Relaxed structures: CeNiZn

One point defect at a time was put into CeNiZn: Ni vacancy (6-fold site); Ni vacancy (9-fold site); Ni-on-Ce antisite. The perfect cell has 27 atoms. Its lattice was held, and the atoms relaxed.

CeNiZn (P-62m), relaxed in r2SCAN:
{"group": "P-62m", "cell": {"a": 7.01, "c": 3.801}, "sites": [["Ce", "3g", 0, 0.4175, 0.5], ["Ni", "1b", 0, 0, 0.5], ["Ni", "2c", "1/3", "2/3", 0], ["Zn", "3f", 0, 0.7665, 0]]}

A neutral Ni vacancy (6-fold site) in CeNiZn (P-62m), 27-atom cell, relaxed in r2SCAN:
{"group": "R3m", "cell": {"a": 12.142, "c": 11.403}, "sites": [["Ce", "9b", 0.1886, 0.3771, 0.6671], ["Ce", "9b", 0.1944, 0.3889, 0.336], ["Ce", "9b", 0.1972, 0.3944, 0.9971], ["Ni", "3a", 0, 0, 0.3224], ["Ni", "3a", 0, 0, 0.6759], ["Ni", "18c", 0.0004, 0.3347, 0.1667], ["Zn", "9b", 0.0746, 0.1491, 0.5], ["Zn", "9b", 0.0765, 0.1529, 0.8432], ["Zn", "9b", 0.0784, 0.1568, 0.1571]]}

A neutral Ni vacancy (6-fold site) in CeNiZn (P-62m), 27-atom cell, relaxed in PBEsol:
{"group": "R3m", "cell": {"a": 11.889, "c": 11.535}, "sites": [["Ce", "9b", 0.1895, 0.3789, 0.667], ["Ce", "9b", 0.1943, 0.3886, 0.3354], ["Ce", "9b", 0.1969, 0.3939, 0.9977], ["Ni", "3a", 0, 0, 0.3249], ["Ni", "3a", 0, 0, 0.674], ["Ni", "18c", 0.0002, 0.3342, 0.1667], ["Zn", "9b", 0.0756, 0.1513, 0.5002], ["Zn", "9b", 0.0771, 0.1541, 0.841], ["Zn", "9b", 0.0785, 0.157, 0.159]]}

A neutral Ni vacancy (9-fold site) in CeNiZn (P-62m), 27-atom cell, relaxed in r2SCAN:
{"group": "R3", "cell": {"a": 12.142, "c": 11.403}, "sites": [["Ce", "9b", 0.1921, 0.0542, 0.6656], ["Ce", "9b", 0.1934, 0.054, 0.0012], ["Ce", "9b", 0.1939, 0.055, 0.3331], ["Ni", "3a", 0, 0, 0.1727], ["Ni", "3a", 0, 0, 0.8275], ["Ni", "9b", 0.0003, 0.6683, 0], ["Ni", "9b", 0.0009, 0.3313, 0.5], ["Zn", "9b", 0.0677, 0.5851, 0.1658], ["Zn", "9b", 0.0771, 0.588, 0.8346], ["Zn", "9b", 0.0781, 0.5867, 0.4997]]}

A neutral Ni vacancy (9-fold site) in CeNiZn (P-62m), 27-atom cell, relaxed in PBEsol:
{"group": "R3", "cell": {"a": 11.889, "c": 11.535}, "sites": [["Ce", "9b", 0.1919, 0.0545, 0.3318], ["Ce", "9b", 0.1933, 0.0542, 0.6678], ["Ce", "9b", 0.1937, 0.055, 0.0003], ["Ni", "3a", 0, 0, 0.4951], ["Ni", "3a", 0, 0, 0.8388], ["Ni", "9b", 0.0004, 0.6683, 0.6666], ["Ni", "9b", 0.0008, 0.3316, 0.1666], ["Zn", "9b", 0.0684, 0.5849, 0.8324], ["Zn", "9b", 0.0777, 0.5881, 0.5013], ["Zn", "9b", 0.0778, 0.586, 0.1663]]}

A neutral Ni-on-Ce antisite in CeNiZn (P-62m), 27-atom cell, relaxed in r2SCAN:
27
Lattice="3.5051 -6.071 -3.801 -7.0102 0 -3.801 3.5051 6.071 -3.801" pbc="T T T"
Zn 0.901 -1.341 -9.546
Zn -1.647 0 -9.452
Zn 0.901 1.341 -9.546
Ce -1.405 -2.626 -7.653
Ce 3.006 0 -7.673
Ce -1.405 2.626 -7.653
Ni 0.093 0 -7.643
Ni 6.883 0 -7.562
Ni -0.075 -4.191 -5.92
Ni -0.075 4.191 -5.92
Zn 0.892 -1.459 -5.775
Zn -1.478 0 -5.796
Zn 0.892 1.459 -5.775
Ni 3.551 -2.129 -5.696
Ni 3.551 2.129 -5.696
Ni -3.542 -1.34 -5.33
Ni -3.542 1.34 -5.33
Ce -1.486 -2.402 -3.855
Ni 0.142 0 -3.865
Ce -1.486 2.402 -3.855
Ce 2.03 -3.485 -3.788
Ce 2.971 0 -3.798
Ce 2.03 3.485 -3.788
Ni -4.682 0 -3.589
Zn -1.664 0 -1.971
Zn 0.826 -1.324 -1.832
Zn 0.826 1.324 -1.832

A neutral Ni-on-Ce antisite in CeNiZn (P-62m), 27-atom cell, relaxed in PBEsol:
27
Lattice="3.432 -5.9444 -3.8451 -6.864 0 -3.8451 3.432 5.9444 -3.8451" pbc="T T T"
Zn 0.873 -1.336 -9.685
Zn 0.873 1.336 -9.685
Zn -1.618 0 -9.576
Ce -1.369 -2.529 -7.7
Ni 0.056 0 -7.707
Ce 2.907 0 -7.729
Ni 6.748 0 -7.69
Ce -1.369 2.529 -7.7
Ni -0.047 -4.072 -5.911
Ni -0.047 4.072 -5.911
Zn 0.84 -1.401 -5.786
Zn 0.84 1.401 -5.786
Ni 3.463 -2.027 -5.747
Ni -3.421 -1.851 -5.656
Zn -1.593 0 -5.732
Ni -3.421 1.851 -5.656
Ni 3.463 2.027 -5.747
Ce 1.985 -3.431 -3.83
Ce -1.433 -2.414 -3.849
Ni -4.477 0 -3.807
Ni 0.1 0 -3.838
Ce 2.894 0 -3.794
Ce -1.433 2.414 -3.849
Ce 1.985 3.431 -3.83
Zn -1.674 0 -2.02
Zn 0.868 -1.327 -1.831
Zn 0.868 1.327 -1.831
